Relaxed structures: ScBi2SbSe6

In a sheet of ScBi2SbSe6, one Se atom in 24 (site 2 of 6) was replaced by P, Cl or As. All runs used one cell of 40 atoms, in which the atoms and the in-plane lattice relaxed.

A sheet of ScBi2SbSe6, relaxed in r2SCAN:
40
Lattice="8.0773 7.0987 0 -8.0773 7.0987 0 0 0 19.9161" pbc="T T F"
Se 0 2.374 6.563
Se -6.058 5.976 6.565
Se -2.019 5.976 6.565
Se 2.019 5.976 6.565
Se 6.058 5.976 6.565
Se -4.039 9.472 6.563
Se 0 9.472 6.563
Se 4.039 9.472 6.563
Bi -6.058 8.289 8.093
Bi -2.019 8.289 8.093
Bi 2.019 8.289 8.093
Bi 6.058 8.289 8.093
Bi -4.039 4.775 8.214
Bi 0 4.775 8.214
Bi 4.039 4.775 8.214
Bi 0 11.874 8.214
Se -2.019 3.675 10.132
Se 2.019 3.675 10.132
Se -2.019 10.773 10.132
Se 2.019 10.773 10.132
Se -4.039 6.978 10.201
Se 0 6.978 10.201
Se 4.039 6.978 10.201
Se 0 14.076 10.201
Sc -6.058 5.853 11.811
Sc -2.019 5.853 11.811
Sc 2.019 5.853 11.811
Sc 6.058 5.853 11.811
Sb 0 2.381 12.061
Sb -4.039 9.48 12.061
Sb 0 9.48 12.061
Sb 4.039 9.48 12.061
Se -4.039 4.771 13.266
Se 0 4.771 13.266
Se 4.039 4.771 13.266
Se 0 11.869 13.266
Se -6.058 8.17 13.367
Se -2.019 8.17 13.367
Se 2.019 8.17 13.367
Se 6.058 8.17 13.367

A sheet of ScBi2SbSe6, relaxed in PBEsol:
40
Lattice="7.9939 7.005 0 -7.9939 7.005 0 0 0 19.9161" pbc="T T F"
Se 0 2.346 6.583
Se -5.995 5.887 6.571
Se -1.998 5.887 6.571
Se 1.998 5.887 6.571
Se 5.995 5.887 6.571
Se -3.997 9.351 6.583
Se 0 9.351 6.583
Se 3.997 9.351 6.583
Bi -3.997 4.703 8.211
Bi 0 4.703 8.211
Bi 3.997 4.703 8.211
Bi -5.995 8.183 8.152
Bi -1.998 8.183 8.152
Bi 1.998 8.183 8.152
Bi 5.995 8.183 8.152
Bi 0 11.708 8.211
Se -1.998 3.601 10.144
Se 1.998 3.601 10.144
Se -1.998 10.606 10.144
Se 1.998 10.606 10.144
Se -3.997 6.917 10.2
Se 0 6.917 10.2
Se 3.997 6.917 10.2
Se 0 13.922 10.2
Sc -5.995 5.785 11.803
Sc -1.998 5.785 11.803
Sc 1.998 5.785 11.803
Sc 5.995 5.785 11.803
Sb 0 2.341 12.023
Sb -3.997 9.346 12.023
Sb 0 9.346 12.023
Sb 3.997 9.346 12.023
Se -3.997 4.736 13.239
Se 0 4.736 13.239
Se 3.997 4.736 13.239
Se 0 11.741 13.239
Se -5.995 8.039 13.348
Se -1.998 8.039 13.348
Se 1.998 8.039 13.348
Se 5.995 8.039 13.348

P substituting for Se (site 2 of 6) in a sheet of ScBi2SbSe6, 1 in 24, spin-polarized, relaxed in r2SCAN:
40
Lattice="8.0322 7.0833 0 -8.0322 7.0833 0 0 0 19.9161" pbc="T T F"
Se -0.006 9.454 6.54
Se 4.022 9.454 6.54
Se 0.028 2.372 6.603
Se 2.008 5.946 6.587
Se -6.024 5.983 6.595
Se -1.982 5.961 6.568
Se 5.998 5.961 6.568
Se -4.044 9.455 6.603
Bi -2.002 8.255 8.085
Bi 2.008 8.272 8.083
Bi 6.018 8.255 8.085
Bi -4.035 4.778 8.164
Bi 0.019 11.862 8.164
Bi 0.042 4.724 8.286
Bi 3.974 4.724 8.286
Bi -6.024 8.375 8.257
Se 2.008 10.758 10.12
P 2.008 3.607 10.169
Se -1.995 3.666 10.161
Se -4.005 6.965 10.211
Se 0.012 6.972 10.21
Se 4.004 6.972 10.21
Se -2.021 10.749 10.161
Se -0.012 14.048 10.211
Sc -6.024 5.821 11.812
Sc 2.008 5.815 11.783
Sc -2 5.85 11.835
Sc 6.016 5.85 11.835
Sb 0.101 2.459 11.918
Sb -4.118 9.542 11.918
Sb -0.025 9.429 12.069
Sb 4.041 9.429 12.069
Se -4.012 4.746 13.271
Se 0.019 4.75 13.262
Se 3.998 4.75 13.262
Se -2.023 8.145 13.325
Se 6.039 8.145 13.325
Se -6.024 8.172 13.31
Se -0.004 11.829 13.271
Se 2.008 8.112 13.359

P substituting for Se (site 2 of 6) in a sheet of ScBi2SbSe6, 1 in 24, spin-polarized, relaxed in PBEsol:
40
Lattice="7.9459 6.9965 0 -7.9459 6.9965 0 0 0 19.9161" pbc="T T F"
Se 0.029 2.351 6.617
Se -5.959 5.917 6.595
Se -1.959 5.88 6.579
Se 1.986 5.866 6.593
Se 5.932 5.88 6.579
Se -4.002 9.348 6.617
Se -0.008 9.341 6.559
Se 3.981 9.341 6.559
Bi -1.985 8.161 8.139
Bi 1.986 8.176 8.138
Bi 5.958 8.161 8.139
Bi -3.987 4.715 8.165
Bi 0.014 11.712 8.165
Bi 0.046 4.661 8.288
Bi 3.927 4.661 8.288
Bi -5.959 8.274 8.301
Se 1.986 10.596 10.141
Se -1.987 3.6 10.164
P 1.986 3.559 10.168
Se -3.961 6.901 10.212
Se 0.007 6.919 10.208
Se 3.966 6.919 10.208
Se -1.986 10.597 10.164
Se -0.012 13.898 10.212
Sc 1.986 5.742 11.762
Sc -5.959 5.756 11.803
Sc -1.98 5.78 11.821
Sc 5.953 5.78 11.821
Sb 0.091 2.411 11.902
Sb -4.064 9.407 11.902
Sb -0.02 9.311 12.03
Sb 3.993 9.311 12.03
Se -3.969 4.713 13.249
Se 0.018 4.72 13.239
Se 3.955 4.72 13.239
Se -0.004 11.709 13.249
Se -5.959 8.041 13.301
Se -2.016 8.023 13.306
Se 1.986 7.979 13.332
Se 5.988 8.023 13.306

Cl substituting for Se (site 2 of 6) in a sheet of ScBi2SbSe6, 1 in 24, relaxed in r2SCAN:
40
Lattice="8.0861 7.1398 0 -8.0861 7.1398 0 0 0 19.9161" pbc="T T F"
Se 2.022 6.048 6.518
Se -0.014 2.35 6.563
Se -2.019 6.022 6.569
Se 6.062 6.022 6.569
Se -6.065 6.082 6.608
Se -4.029 9.49 6.563
Se -0.002 9.508 6.594
Se 4.045 9.508 6.594
Bi -0.052 4.858 8.08
Bi 4.095 4.858 8.08
Bi -6.065 8.32 8.097
Bi 2.022 8.324 8.109
Bi -2.022 8.358 8.139
Bi 6.065 8.358 8.139
Bi -4.043 4.787 8.249
Bi 0 11.927 8.249
Se -2.003 3.698 10.095
Se -2.04 10.838 10.095
Se 2.022 10.826 10.126
Cl 2.022 3.904 10.197
Se -4.045 6.995 10.189
Se 0.002 6.993 10.179
Se 4.041 6.993 10.179
Se 0.002 14.135 10.189
Sc -6.065 5.877 11.823
Sc -2.017 5.869 11.794
Sc 2.022 5.928 11.839
Sc 6.06 5.869 11.794
Sb -0.001 9.529 12.049
Sb 4.044 9.529 12.049
Sb -0.021 2.332 12.144
Sb -4.022 9.472 12.144
Se -4.035 4.794 13.246
Se -0.002 4.799 13.249
Se 4.045 4.799 13.249
Se -0.008 11.934 13.246
Se 2.022 8.218 13.35
Se -6.065 8.172 13.409
Se -2.038 8.208 13.37
Se 6.081 8.208 13.37

Cl substituting for Se (site 2 of 6) in a sheet of ScBi2SbSe6, 1 in 24, relaxed in PBEsol:
40
Lattice="8.0007 7.0441 0 -8.0007 7.0441 0 0 0 19.9161" pbc="T T F"
Se 2 5.958 6.529
Se -0.01 2.319 6.589
Se -2.004 5.935 6.576
Se 6.004 5.935 6.576
Se -6 5.99 6.619
Se -3.99 9.363 6.589
Se -0.002 9.384 6.613
Se 4.003 9.384 6.613
Bi -0.042 4.773 8.089
Bi 4.042 4.773 8.089
Bi -3.996 4.712 8.237
Bi -6 8.206 8.159
Bi -2 8.239 8.198
Bi 2 8.215 8.171
Bi 6.001 8.239 8.198
Bi -0.004 11.756 8.237
Se -1.976 3.627 10.116
Se -2.024 10.671 10.116
Se 2 10.659 10.139
Cl 2 3.82 10.199
Se -4.004 6.933 10.189
Se 0.004 6.93 10.181
Se 3.996 6.93 10.181
Se 0.003 13.977 10.189
Sc -6 5.808 11.816
Sc -1.999 5.804 11.79
Sc 5.999 5.804 11.79
Sc 2 5.854 11.829
Sb -0.001 9.396 12.002
Sb 4.001 9.396 12.002
Sb -0.023 2.299 12.09
Sb -3.977 9.343 12.09
Se -3.993 4.758 13.222
Se -0.003 4.76 13.222
Se 4.003 4.76 13.222
Se -0.008 11.802 13.222
Se -2.015 8.08 13.347
Se 2 8.09 13.33
Se 6.015 8.08 13.347
Se -6 8.048 13.379

As substituting for Se (site 2 of 6) in a sheet of ScBi2SbSe6, 1 in 24, spin-polarized, relaxed in r2SCAN:
40
Lattice="8.041 7.0933 0 -8.041 7.0933 0 0 0 19.9161" pbc="T T F"
Se -2.017 5.989 6.549
Se 6.037 5.989 6.549
Se -0.007 9.463 6.549
Se 4.028 9.463 6.549
Se 0.022 2.375 6.589
Se -6.031 5.952 6.58
Se 2.01 5.961 6.574
Se -4.043 9.468 6.589
Bi -2.01 8.268 8.088
Bi 2.01 8.279 8.089
Bi 6.031 8.268 8.088
Bi 0.021 4.739 8.247
Bi 3.999 4.739 8.247
Bi -4.041 4.783 8.164
Bi -6.031 8.378 8.232
Bi 0.02 11.877 8.164
As 2.01 3.613 10.147
Se 2.01 10.771 10.124
Se -1.99 3.668 10.163
Se -4.012 6.974 10.214
Se 0.013 6.978 10.212
Se 4.007 6.978 10.212
Se -2.03 10.761 10.163
Se -0.009 14.067 10.214
Sc -6.031 5.832 11.812
Sc -2 5.853 11.829
Sc 2.01 5.864 11.826
Sc 6.021 5.853 11.829
Sb 0.074 2.439 11.966
Sb -4.095 9.533 11.966
Sb -0.027 9.454 12.056
Sb 4.047 9.454 12.056
Se -4.015 4.753 13.268
Se 0.011 4.762 13.274
Se 4.009 4.762 13.274
Se -2.013 8.149 13.336
Se 6.034 8.149 13.336
Se -6.031 8.169 13.335
Se -0.006 11.846 13.268
Se 2.01 8.151 13.365

As substituting for Se (site 2 of 6) in a sheet of ScBi2SbSe6, 1 in 24, spin-polarized, relaxed in PBEsol:
40
Lattice="7.9561 7.0072 0 -7.9561 7.0072 0 0 0 19.9161" pbc="T T F"
Se 0.021 2.35 6.601
Se -5.967 5.884 6.583
Se -1.994 5.91 6.562
Se 1.989 5.886 6.574
Se 5.972 5.91 6.562
Se -3.999 9.357 6.601
Se -0.01 9.354 6.571
Se 3.988 9.354 6.571
Bi -1.992 8.175 8.147
Bi 1.989 8.185 8.144
Bi 5.97 8.175 8.147
Bi -3.993 4.72 8.172
Bi 0.025 4.678 8.239
Bi 3.953 4.678 8.239
Bi 0.015 11.727 8.172
Bi -5.967 8.271 8.27
Se 1.989 10.611 10.141
Se -1.977 3.604 10.164
As 1.989 3.57 10.156
Se -3.969 6.913 10.215
Se 0.01 6.922 10.207
Se 3.968 6.922 10.207
Se -2.001 10.611 10.164
Se -0.009 13.92 10.215
Sc -5.967 5.767 11.804
Sc -1.98 5.784 11.815
Sc 1.989 5.792 11.812
Sc 5.958 5.784 11.815
Sb 0.067 2.394 11.949
Sb -4.045 9.401 11.949
Sb -0.024 9.332 12.016
Sb 4.002 9.332 12.016
Se -3.972 4.719 13.242
Se -0.006 11.726 13.242
Se 0.009 4.732 13.253
Se 3.97 4.732 13.253
Se -5.967 8.039 13.325
Se -1.997 8.023 13.318
Se 1.989 8.027 13.342
Se 5.975 8.023 13.318
